Crystal record: HoCoNi8Pb2 (I41/amd)

The starting structure is that of NdCo9Si2 (I41/amd), with Nd replaced by Ho, the Co on one of its sites replaced by Ni, and Si replaced by Pb.

Method
VASP relaxed the atoms and the lattice in PBE, with PBE PAW potentials (Co, Ni_pv, Ho_3, Pb_d), a 520 eV cutoff, Gaussian smearing of 0.1 eV and 5×5×5 k-points along the computed cell's own vectors. The spins are collinear and spin–orbit coupling is left out, so no moment has an orbital part. An atom's moment is the part within a sphere round it, so the atoms' moments needn't add up to the cell's. In a test, such moments on V to Ni lay typically 0.2 to 0.4 μB from measured ordered moments. In a test, a search of spin orders like the one below ended with antiparallel spins for three in four known antiferromagnets, and with parallel ones for seven in eight ferromagnets.

Computing times, on virtual CPUs of a shared server
Method | k-points | Work | Runs | Total CPU time
PBE (VASP) | 5×5×5 | 1 cell of 24 atoms, relaxed | 3 | 5.5 h
A total includes any relaxation, mostly from another method's geometry, and further runs for band edges, spin states, other properties or references, whose cells and meshes can differ.

A machine-learned potential finds that the relaxed structure, once disturbed, distorts and gains about 20 meV per atom or more. The 4f electrons of Ho are frozen in the core, as in Ho³⁺, so no computed moment includes theirs. By Hund's rules the free ion has 10 μB, from spin and orbit together, and a crystal's field can lower that. The PBE formation energy is against the pure elements, each relaxed by the same method, and has no fitted corrections. In a test on known compounds, such values lay typically 0.05 eV per atom from measured enthalpies, and over 0.18 in one case of ten.

Structure
The crystal is tetragonal, I41/amd (No. 141, origin choice 1), with a = 10.124 Å, c = 6.796 Å. These and the sites are of the conventional cell, and the computed one has 24 atoms.

Element | Site | Position | Spin moment in PBE, without the 4f electrons of Ho (μB)
Co | 4b | 0, 0, 1/2 | 0.70
Ni | 32i | 0.2848, 0.1209, 0.0402 | 0.16
Ho | 4a | 0, 0, 0 | −0.06
Pb | 8d | 1/4, 0, 0.3750 | −0.02

Results
Property | Method and value
Net spin moment of the 24-atom cell, without the 4f electrons of Ho | PBE gives 3.53 μB
Formation energy | PBE gives 0.081 eV/atom
Volume | PBE gives 14.51 Å³ per atom

In PBE the state given has parallel spins, and no gap or one of under 0.1 eV. Its spins started with sizes of 2.5 μB on Co and 1.5 μB on Ni. The crystal was first relaxed from a start with parallel spins, and one other pattern of signs was then tried at that geometry. The first state is the one given. The other had antiparallel spins that cancel, and lay 20 meV per atom of Co above it. An order that wasn't tried may lie lower. The relaxation kept the symmetry of the atoms and their starting spins. Any distortions of under 0.02 Å were then averaged out.

As the formation energy is positive, the crystal is unstable against its elements in this method.